Orthorhombic CsRb3P2Cl10 from first principles

CsRb3P2Cl10 was derived from Cs2PCl5 (I4mm) by replacing 75% of the Cs by Rb in an ordered pattern.

Our DFT code relaxed the cell in HSE06, with our DFT code's soft PAW datasets, plane waves to 420 eV, Gaussian smearing of 0.02 eV. That geometry also served for MS0 (VASP). A copy was also relaxed with r2SCAN (our DFT code) and the machine-learned potential MACE-MPA-0.

Computing times, on virtual CPUs of a shared AMD EPYC server
Method | k-points | One run
HSE06 (our DFT code) | 4×4×3 | 92 s on 4 CPUs
r2SCAN (our DFT code) | 4×4×3 | 2.4 min on 1 CPU
MS0 (VASP) | 4×4×3 | not given
SCAN (GPAW) | 4×4×3 | not given
HSEsol+SOC (our DFT code) | 2×2×2 | 3 min on 4 CPUs
MACE-MPA-0 | n/a | under 1 s on 1 CPU
One run is the wall time to compute the 16-atom cell from scratch, at fixed geometry with those k-points, plus any analysis of its bands, orbitals and charges, which differs between methods. Semilocal runs correct the energies, forces and stresses of HSEsol+SOC (our DFT code) for a coarse k-mesh, and a single run's time leaves them out.

The formation energy's elemental references include orthorhombic P. MS0 is the first meta-GGA “made simple”. MS0 typically makes a semiconductor's gap 0.6 eV too narrow.

The crystal is orthorhombic (Pmm2). Its primitive cell in extended XYZ format, in Å:
16
Lattice="0 7.6027 0 7.565 0 0 0 0 -9.0744" pbc="T T T"
P 0 0 -2.272
P 3.782 3.801 -6.704
Cl 0 0 -0.196
Cl 3.782 3.801 -4.639
Cl 5.851 1.69 -2.32
Cl 2.091 5.521 -6.75
Cl 1.714 1.69 -2.32
Cl 5.474 5.521 -6.75
Cl 1.714 5.912 -2.32
Cl 5.474 2.082 -6.75
Cl 2.091 2.082 -6.75
Cl 5.851 5.912 -2.32
Cs 0 3.801 -0.005
Rb 3.782 0 -4.541
Rb 3.782 0 -9.068
Rb 0 3.801 -4.537

P has 5 Cl at 2.07 to 2.41 Å.

Method | Band gap (eV) | Formation energy (eV/atom) | Volume per atom (Å³) | Harmonic-mean hole mass (m_e)
HSE06 | 3.97 | −1.359 | 32.62 | 2.71
r2SCAN | 3.20 | −1.499 | 31.39 | 2.31
MACE-MPA-0 | n/a | −1.422 | 33.39 | n/a
MS0 | 3.46 | n/a | n/a | n/a

In HSE06 the gap is indirect.

At 0 K, PBEsol in our DFT code finds no imaginary vibration at the zone centre, though MACE-MPA-0 finds a vibration that is very soft or unstable.